Crystal record: Zn3TeSe2 (I212121)

Zn3TeSe2 was built from ZnTe (P3121) by replacing 66.7% of the Te by Se in an ordered pattern.

How was it computed?
We optimised the atoms and lattice with plane-wave r2SCAN in VASP, keeping the symmetry. We then ran the hybrid HSE06 (VASP) on the result. For comparison we relaxed it with PBEsol (GPAW).

Computing times, on virtual CPUs of a shared Intel Xeon server
Method | k-points | One run
r2SCAN (VASP) | 6×6×6 | not given
PBEsol (GPAW) | 6×6×6 | 5.3 min on 8 CPUs
mBJ (VASP) | 6×6×6 | not given
HSE06 (VASP) | 3×3×3 | not given
HSE12 (VASP) | 3×3×3 | not given
One run is the wall time to compute the 12-atom cell from scratch, at fixed geometry with those k-points, plus any analysis of its bands, orbitals and charges, which differs between methods.

Spin-orbit coupling is left out of the properties listed below, though the crystal holds Te. Optical values are for the mean permittivity over polarisations, from direct transitions, broadened by 0.1 eV or more, and lack excitons, local fields and phonons. They have a k-mesh of their own (8×8×8), which can leave them a few per cent off. For HSE06 they come from the transitions of r2SCAN, all moved by the difference between the direct gaps, which can jump by a few tenths of an eV where that gap changes its k-point or its bands. The onset of absorption is not the band gap. In tests on known crystals, it was typically 23% too low in PBEsol and 8% too low in r2SCAN, but 9% too high with the hybrid HSE06. In tests on transparent crystals, the index at 589 nm was typically 11% too high in PBEsol and 6% too high in r2SCAN, and 3 or 4% off with the hybrid HSE06.

What does the calculation predict?
Band gap (eV): r2SCAN gives 1.10, HSE06 gives 1.50, PBEsol gives 0.56
Formation energy (eV/atom): r2SCAN gives −0.562, PBEsol gives −0.424
Volume per atom (Å³): r2SCAN gives 22.31, PBEsol gives 21.65
Onset of strong absorption (10 per μm), in eV: r2SCAN gives 2.77, HSE06 gives 3.11, PBEsol gives 2.38
Reflectance at 589 nm (%): r2SCAN gives 30.5, HSE06 gives 28.2, PBEsol gives 36.4

In r2SCAN the valence edge is mainly Se p and Te p; the conduction edge is mainly Zn s and Se s.

What is known of its stability?
At 0 K, the machine-learned potential SevenNet-l3i5 finds no imaginary vibration in a supercell of 24 atoms. Its r2SCAN energy of mixing from ZnTe and ZnSe in the P6422 structure is +22 meV/atom.

Where are the atoms?
data_Zn3TeSe2
_symmetry_space_group_name_H-M 'I212121'
_symmetry_Int_Tables_number 24
_cell_length_a 4.113
_cell_length_b 7.003
_cell_length_c 18.589
_cell_angle_alpha 90
_cell_angle_beta 90
_cell_angle_gamma 90
loop_
_atom_site_label
_atom_site_fract_x
_atom_site_fract_y
_atom_site_fract_z
Zn1 0.2131 0 0.25
Zn2 0 0.25 0.5866
Zn3 0 0.25 0.0737
Se1 0.25 0.99 0
Te1 0 0.25 0.8362
Se2 0 0.25 0.3341